Relaxed structures: GeSiO4

Biaxial strain was applied to GeSiO4 in the (100) plane. Positive strain is tensile. The atoms and the rest of the lattice relaxed, so that the only stress is the imposed one.

GeSiO4 (P-421m), -2.4% biaxial strain in the (100) plane, relaxed in PBEsol (GPAW):
{"group": "P2_12_12", "cell": {"a": 4.215, "b": 4.431, "c": 5.462}, "sites": [["Ge", "2a", 0, 0, 0.8713], ["O", "4c", 0.2032, 0.8226, 0.1367], ["O", "4c", 0.2112, 0.8137, 0.6134], ["Si", "2a", 0, 0, 0.379]]}

GeSiO4 (P-421m), -1.2% biaxial strain in the (100) plane, relaxed in PBEsol (GPAW):
{"group": "P2_12_12", "cell": {"a": 4.267, "b": 4.376, "c": 5.529}, "sites": [["Ge", "2a", 0, 0, 0.8712], ["O", "4c", 0.1963, 0.8168, 0.1366], ["O", "4c", 0.2046, 0.8079, 0.6135], ["Si", "2a", 0, 0, 0.3792]]}

GeSiO4 (P-421m), +1.2% biaxial strain in the (100) plane, relaxed in PBEsol (GPAW):
{"group": "P2_12_12", "cell": {"a": 4.266, "b": 4.371, "c": 5.663}, "sites": [["Ge", "2a", 0, 0, 0.1291], ["O", "4c", 0.194, 0.8153, 0.8635], ["O", "4c", 0.2027, 0.8064, 0.3864], ["Si", "2a", 0, 0, 0.6205]]}

GeSiO4 (P-421m), +2.4% biaxial strain in the (100) plane, relaxed in PBEsol (GPAW):
{"group": "P2_12_12", "cell": {"a": 4.217, "b": 4.422, "c": 5.731}, "sites": [["Ge", "2a", 0, 0, 0.1292], ["O", "4c", 0.1971, 0.8185, 0.8635], ["O", "4c", 0.2057, 0.8095, 0.3864], ["Si", "2a", 0, 0, 0.6204]]}

GeSiO4 (P-421m), +2.4% biaxial strain in the (100) plane, other dimensions held, relaxed in PBEsol (GPAW):
{"group": "P2_12_12", "cell": {"a": 4.319, "b": 4.422, "c": 5.731}, "sites": [["Ge", "2a", 0, 0, 0.1291], ["O", "4c", 0.192, 0.8153, 0.8634], ["O", "4c", 0.2003, 0.8069, 0.3865], ["Si", "2a", 0, 0, 0.6205]]}
